Relaxed structures: La4Au2Ag3

Films of La4Au2Ag3 were cut with (10-10) or (11-20) faces. Each has the bulk's composition, and bare surfaces. Indices refer to the conventional cell of the ordered crystal (P-3m1). The in-plane lattice was held at the bulk's, and all atoms relaxed.

The (10-10) surface of La4Au2Ag3 (P-3m1), 8.8 Å film, relaxed in r2SCAN:
18
Lattice="5.156 0 0 0 10.0982 0 0 0 20.361" pbc="T T F"
La 0 9.243 6.296
Au 0 2.227 6.666
Ag 0 5.174 6.716
Ag 2.578 9.955 7.877
La 2.578 3.386 7.96
La 2.578 6.736 8.116
Au 0 8.327 9.151
La 0 1.285 9.456
Ag 0 5.161 9.545
Ag 2.578 4.937 10.816
La 2.578 8.813 10.905
Au 2.578 1.771 11.21
La 0 3.362 12.245
La 0 6.712 12.401
Ag 0 0.143 12.484
Ag 2.578 4.924 13.645
Au 2.578 7.872 13.695
La 2.578 0.855 14.065

The (10-10) surface of La4Au2Ag3 (P-3m1), 8.8 Å film, relaxed in PBEsol:
18
Lattice="5.0999 0 0 0 9.8195 0 0 0 20.361" pbc="T T F"
La 0 8.977 6.353
Au 0 2.191 6.662
Ag 0 5.089 6.745
La 2.55 3.313 7.95
Ag 2.55 9.731 7.971
La 2.55 6.553 8.143
Au 0 8.13 9.167
La 0 1.349 9.461
Ag 0 5.074 9.557
Ag 2.55 4.745 10.804
La 2.55 8.471 10.9
Au 2.55 1.689 11.194
La 0 3.266 12.218
Ag 0 0.088 12.39
La 0 6.507 12.411
Ag 2.55 4.731 13.616
Au 2.55 7.629 13.699
La 2.55 0.842 14.008

The (11-20) surface of La4Au2Ag3 (P-3m1), 10.2 Å film, relaxed in r2SCAN:
36
Lattice="10.0982 0 0 0 8.9305 0 0 0 20.6498" pbc="T T F"
La 1.221 1.52 6.19
La 8.877 7.41 6.19
Ag 0 4.465 6.61
Au 8.219 1.432 6.681
Ag 5.018 1.472 6.653
La 6.724 4.239 6.69
La 3.374 4.691 6.69
Au 1.879 7.498 6.681
Ag 5.08 7.459 6.653
Ag 0 0 8.706
Au 1.886 2.93 8.808
Au 8.212 6.001 8.808
La 3.402 0.034 9.074
Ag 4.952 3.002 9.108
Ag 5.146 5.928 9.108
La 6.696 8.896 9.074
La 8.92 2.956 9.158
La 1.179 5.974 9.158
La 1.179 1.509 11.492
Ag 5.146 1.463 11.542
La 8.92 7.421 11.492
Ag 4.952 7.467 11.542
La 6.696 4.431 11.576
La 3.402 4.5 11.576
Au 8.212 1.535 11.841
Au 1.886 7.395 11.841
Ag 0 4.465 11.943
Ag 0 0 14.039
La 3.374 0.226 13.959
Au 1.879 3.033 13.969
Ag 5.08 2.993 13.997
Ag 5.018 5.937 13.997
Au 8.219 5.898 13.969
La 6.724 8.705 13.959
La 8.877 2.945 14.46
La 1.221 5.986 14.46

The (11-20) surface of La4Au2Ag3 (P-3m1), 10.2 Å film, relaxed in PBEsol:
36
Lattice="9.8195 0 0 0 8.8332 0 0 0 20.6498" pbc="T T F"
La 1.197 1.494 6.2
La 8.623 7.339 6.2
Au 7.973 1.417 6.705
Ag 4.924 1.452 6.696
La 6.532 4.213 6.72
Ag 0 4.417 6.728
La 3.288 4.62 6.72
Au 1.846 7.416 6.705
Ag 4.896 7.382 6.696
Ag 0 0 8.71
Au 1.806 2.885 8.785
Au 8.013 5.948 8.785
La 3.319 0.047 9.082
Ag 4.793 2.973 9.119
Ag 5.027 5.86 9.119
La 6.501 8.786 9.082
La 8.589 2.916 9.198
La 1.231 5.917 9.198
Ag 5.027 1.443 11.531
La 1.231 1.5 11.452
La 8.589 7.333 11.452
Ag 4.793 7.39 11.531
La 6.501 4.369 11.568
La 3.319 4.464 11.568
Au 8.013 1.532 11.865
Ag 0 4.417 11.94
Au 1.806 7.301 11.865
Ag 0 0 13.922
La 3.288 0.203 13.93
Au 1.846 2.999 13.944
Au 7.973 5.834 13.944
La 6.532 8.63 13.93
Ag 4.896 2.965 13.954
Ag 4.924 5.868 13.954
La 8.623 2.922 14.449
La 1.197 5.911 14.449
